Crystal record: Zr2PdSi2 (P4/mbm)

Zr2PdSi2 was derived from Zr2RuSi2 (P4/mbm) by replacing Ru by Pd.

The geometry is from r2SCAN (our DFT code, 500 eV cutoff) under symmetry constraints. Values from PBEsol (our DFT code) follow a separate relaxation.

Computing times, on virtual CPUs of a shared AMD EPYC server
Method | k-points | One run
r2SCAN (our DFT code) | 5×5×7 | 24 s on 1 CPU
PBEsol (our DFT code) | 5×5×7 | 22 s on 1 CPU
rSCAN (VASP) | 5×5×7 | not given
mBEEF (VASP) | 5×5×7 | not given
HSE06 (our DFT code) | 5×5×7 | 54 s on 4 CPUs
One run is the wall time to compute the 10-atom cell from scratch, at fixed geometry with those k-points, plus any analysis of its bands, orbitals and charges, which differs between methods.

The resistivity is only the part that phonons cause in a perfect, ordered crystal, by the Boltzmann equation with harmonic phonons and no thermal expansion. In tests, half of 74 compounds measured 1.1 to 2 times r2SCAN's value, or 1.2 to 2.1 times PBEsol's, in part from their defects. A quarter measured more, carbides often several times as much, and a few about a third less than was computed. The mean over directions is the inverse of the mean conductivity, and is near a polycrystal's value.

The crystal is tetragonal (P4/mbm). Its primitive cell in extended XYZ format, in Å:
10
Lattice="6.4654 0 0 0 6.4654 0 0 0 4.0533" pbc="T T T"
Si 2.398 5.631 2.027
Si 4.067 0.835 2.027
Si 0.835 2.398 2.027
Si 5.631 4.067 2.027
Zr 1.117 4.349 0
Zr 5.349 2.116 0
Zr 2.116 1.117 0
Zr 4.349 5.349 0
Pd 0 0 2.027
Pd 3.233 3.233 2.027

Formation energy (eV/atom): r2SCAN gives −0.962, PBEsol gives −1.005
Volume per atom (Å³): r2SCAN gives 16.94, PBEsol gives 16.59
Resistivity from phonons at 300 K (mean over directions), in μΩ cm: r2SCAN gives 58.0, PBEsol gives 61.8
Bulk modulus (GPa): PBEsol gives 164

It has no band gap in r2SCAN, and the states at the Fermi level are mainly Zr d. It has none in HSE06 either.

At 0 K, r2SCAN finds no imaginary vibration in a supercell of 120 atoms.